Computed properties of W3NbGeSi7 (I4mm)

W3NbGeSi7 was built from W3MoGeSi7 (I4mm; itself made from WSi2 by substitution) by replacing Mo by Nb.

How was it computed?
GPAW relaxed the cell in PBE, with GPAW's PBE PAW data sets, plane waves to 550 eV, Gaussian smearing of 0.1 eV. A copy was also relaxed with the machine-learned potential PET-OMAD-S and PBEsol (VASP).

Computing times, on virtual CPUs of a shared server
Method | k-points | One run
PBE (GPAW) | 7×7×7 | 3.4 min on 8 CPUs
PBEsol (VASP) | 7×7×7 | not given
r2SCAN (VASP) | 7×7×7 | not given
PET-OMAD-S | n/a | under 1 s on 1 CPU
One run is the wall time to compute the 12-atom cell from scratch, at fixed geometry with those k-points, plus any analysis of its bands, orbitals and charges, which differs between methods.

The density of states is a broadened average over interpolated bands, and can be 20% or more from the value at the Fermi level itself.

What does the calculation predict?
Property | PBE | PET-OMAD-S | PBEsol
Formation energy (eV/atom) | −0.316 | −0.420 | −0.423
Volume per atom (Å³) | 14.16 | 13.81 | 13.81
Bulk modulus (GPa) | n/a | 198 | n/a
Density of states within 0.4 eV of E_F (states/eV per atom) | 0.24 | n/a | 0.23

It has no band gap in PBE, and the states at the Fermi level are mainly W d and Nb d.

What is known of its stability?
At 0 K, PET-OMAD-S finds no imaginary vibration in a supercell of 48 atoms.

Where are the atoms?
The crystal is tetragonal (I4mm). Its primitive cell in POSCAR format:
W3NbGeSi7
1.0
1.2344 -3.0136 3.2566
-1.2344 3.0136 3.2566
-7.4141 -3.0369 3.2566
Si Ge Nb W
7 1 1 3
Direct
0.6682 0.1682 0.6636
0.8338 0.3338 0.3324
0.4172 0.4172 0.1656
0.5814 0.5814 0.8372
0.1682 0.6682 0.6636
0.3338 0.8338 0.3324
0.916 0.916 0.1679
0.0834 0.0834 0.8331
0.2513 0.2513 0.4974
0.4985 0.9985 0.0031
0.9985 0.4985 0.0031
0.7497 0.7497 0.5007